Relaxed structures: Na3Ba3As2Bi

Hydrostatic pressure was applied to Na3Ba3As2Bi. The atoms and the lattice relaxed at each pressure.

Na3Ba3As2Bi (P-62m), relaxed in PBEsol (GPAW):
{"group": "P-62m", "cell": {"a": 8.192, "c": 4.863}, "sites": [["As", "2c", "1/3", "2/3", 0], ["Ba", "3g", 0, 0.5698, 0.5], ["Bi", "1b", 0, 0, 0.5], ["Na", "3f", 0, 0.252, 0]]}

Na3Ba3As2Bi (P-62m), relaxed in r2SCAN (VASP):
{"group": "P-62m", "cell": {"a": 8.264, "c": 4.9}, "sites": [["As", "2c", "1/3", "2/3", 0], ["Ba", "3g", 0, 0.5687, 0.5], ["Bi", "1b", 0, 0, 0.5], ["Na", "3f", 0, 0.251, 0]]}

Na3Ba3As2Bi (P-62m), relaxed in BEEF-vdW (VASP):
{"group": "P-62m", "cell": {"a": 8.358, "c": 4.943}, "sites": [["As", "2c", "1/3", "2/3", 0], ["Ba", "3g", 0, 0.569, 0.5], ["Bi", "1b", 0, 0, 0.5], ["Na", "3f", 0, 0.2511, 0]]}

Na3Ba3As2Bi (P-62m), at 1.5 GPa, relaxed in HSE06 (VASP):
{"group": "P-62m", "cell": {"a": 8.129, "c": 4.835}, "sites": [["As", "2c", "1/3", "2/3", 0], ["Ba", "3g", 0, 0.5678, 0.5], ["Bi", "1b", 0, 0, 0.5], ["Na", "3f", 0, 0.2512, 0]]}

Na3Ba3As2Bi (P-62m), at 1.5 GPa, relaxed in PBEsol (GPAW):
{"group": "P-62m", "cell": {"a": 8.054, "c": 4.812}, "sites": [["As", "2c", "1/3", "2/3", 0], ["Ba", "3g", 0, 0.568, 0.5], ["Bi", "1b", 0, 0, 0.5], ["Na", "3f", 0, 0.2517, 0]]}

Na3Ba3As2Bi (P-62m), at 1.5 GPa, relaxed in r2SCAN (VASP):
{"group": "P-62m", "cell": {"a": 8.121, "c": 4.848}, "sites": [["As", "2c", "1/3", "2/3", 0], ["Ba", "3g", 0, 0.5672, 0.5], ["Bi", "1b", 0, 0, 0.5], ["Na", "3f", 0, 0.2514, 0]]}

Na3Ba3As2Bi (P-62m), at 1.5 GPa, relaxed in BEEF-vdW (VASP):
{"group": "P-62m", "cell": {"a": 8.198, "c": 4.884}, "sites": [["As", "2c", "1/3", "2/3", 0], ["Ba", "3g", 0, 0.5678, 0.5], ["Bi", "1b", 0, 0, 0.5], ["Na", "3f", 0, 0.2528, 0]]}

Na3Ba3As2Bi (P-62m), at 3 GPa, relaxed in HSE06 (VASP):
{"group": "P-62m", "cell": {"a": 8.009, "c": 4.793}, "sites": [["As", "2c", "1/3", "2/3", 0], ["Ba", "3g", 0, 0.5662, 0.5], ["Bi", "1b", 0, 0, 0.5], ["Na", "3f", 0, 0.2509, 0]]}

Na3Ba3As2Bi (P-62m), at 3 GPa, relaxed in PBEsol (GPAW):
{"group": "P-62m", "cell": {"a": 7.936, "c": 4.772}, "sites": [["As", "2c", "1/3", "2/3", 0], ["Ba", "3g", 0, 0.5664, 0.5], ["Bi", "1b", 0, 0, 0.5], ["Na", "3f", 0, 0.2513, 0]]}

Na3Ba3As2Bi (P-62m), at 3 GPa, relaxed in r2SCAN (VASP):
{"group": "P-62m", "cell": {"a": 8.0, "c": 4.811}, "sites": [["As", "2c", "1/3", "2/3", 0], ["Ba", "3g", 0, 0.5654, 0.5], ["Bi", "1b", 0, 0, 0.5], ["Na", "3f", 0, 0.2511, 0]]}

Na3Ba3As2Bi (P-62m), at 3 GPa, relaxed in BEEF-vdW (VASP):
{"group": "P-62m", "cell": {"a": 8.067, "c": 4.837}, "sites": [["As", "2c", "1/3", "2/3", 0], ["Ba", "3g", 0, 0.5665, 0.5], ["Bi", "1b", 0, 0, 0.5], ["Na", "3f", 0, 0.2534, 0]]}

Na3Ba3As2Bi (P-62m), at 4.5 GPa, relaxed in HSE06 (VASP):
{"group": "P-62m", "cell": {"a": 7.904, "c": 4.758}, "sites": [["As", "2c", "1/3", "2/3", 0], ["Ba", "3g", 0, 0.5647, 0.5], ["Bi", "1b", 0, 0, 0.5], ["Na", "3f", 0, 0.2506, 0]]}

Na3Ba3As2Bi (P-62m), at 4.5 GPa, relaxed in PBEsol (GPAW):
{"group": "P-62m", "cell": {"a": 7.832, "c": 4.739}, "sites": [["As", "2c", "1/3", "2/3", 0], ["Ba", "3g", 0, 0.5648, 0.5], ["Bi", "1b", 0, 0, 0.5], ["Na", "3f", 0, 0.2509, 0]]}

Na3Ba3As2Bi (P-62m), at 4.5 GPa, relaxed in r2SCAN (VASP):
{"group": "P-62m", "cell": {"a": 7.897, "c": 4.777}, "sites": [["As", "2c", "1/3", "2/3", 0], ["Ba", "3g", 0, 0.5638, 0.5], ["Bi", "1b", 0, 0, 0.5], ["Na", "3f", 0, 0.2508, 0]]}

Na3Ba3As2Bi (P-62m), at 4.5 GPa, relaxed in BEEF-vdW (VASP):
{"group": "P-62m", "cell": {"a": 7.952, "c": 4.801}, "sites": [["As", "2c", "1/3", "2/3", 0], ["Ba", "3g", 0, 0.5646, 0.5], ["Bi", "1b", 0, 0, 0.5], ["Na", "3f", 0, 0.2527, 0]]}
